Crystal record: LaYPtPd (Amm2)

The starting structure is a calculated one from the Alexandria database (agm005205346).

The geometry is from r2SCAN (500 eV cutoff) under symmetry constraints. Values from the hybrid HSE06 follow a separate relaxation.

Computing times, on virtual CPUs of a shared AMD EPYC server
Method | k-points | One run
r2SCAN | 8×10×10 | 1.8 min on 1 CPU
r2SCAN+SOC | 8×10×10 | 1.9 min on 2 CPUs
HSE06 | 7×8×8 | 82 s on 4 CPUs
HSEsol | 7×8×8 | 85 s on 4 CPUs
One run is the wall time to compute the 4-atom cell from scratch, at fixed geometry with those k-points, plus any analysis of its bands, orbitals and charges, which differs between methods.

The plasma energy is the unscreened one, from the bands' slopes on the Fermi surface, which was sampled on a fine grid of its own, and not on the k-mesh. It is not the plasmon's energy, which is shifted by transitions between bands. Among metals that have been measured, Drude fits to optical data mostly come within 10% of such values for simple and noble metals. They are up to about 40% lower for transition metals and their compounds, and lower still for strongly correlated ones. The mean over directions is a root mean square. Spin-orbit coupling can matter with Pt: in tests on metals with 5d elements, it lowered the plasma energy by 5% typically and 17% at most. The resistivity is only the part that phonons cause in a perfect, ordered crystal, by the Boltzmann equation with harmonic phonons and no thermal expansion. In tests, half of 74 compounds measured 1.1 to 2 times r2SCAN's value, or 1.2 to 2.1 times PBEsol's, in part from their defects. A quarter measured more, carbides often several times as much, and a few about a third less than was computed. Spin-orbit coupling is left out, and can matter with Pt: in tests with Ta, W, Re, Ir and Pt, leaving it out put the resistivity 4 to 36% low. The mean over directions is the inverse of the mean conductivity, and is near a polycrystal's value. HSE06 tends to make a metal's bands too wide and its moments too large, so a GGA is often nearer to measurement.

{"space_group": "Amm2 (No. 38)", "abc_angstrom": [4.568, 3.843, 10.827], "angles": [90, 90, 90], "sites": [["Y", "2b", 0.5, 0, 0.2721], ["Pd", "2b", 0.5, 0, 0.5529], ["La", "2a", 0, 0, 0.9998], ["Pt", "2a", 0, 0, 0.727]]}

Property | r2SCAN | HSE06
Formation energy (eV/atom) | −1.102 | −1.172
Volume per atom (Å³) | 23.76 | 23.85
Resistivity from phonons at 300 K (mean over directions), in μΩ cm | 20.9 | n/a
Drude plasma energy (mean over directions), in eV | 4.44 | n/a

It has no band gap in r2SCAN. It has none in HSE06 or HSEsol either.

At 0 K, r2SCAN finds no imaginary vibration in a supercell of 192 atoms.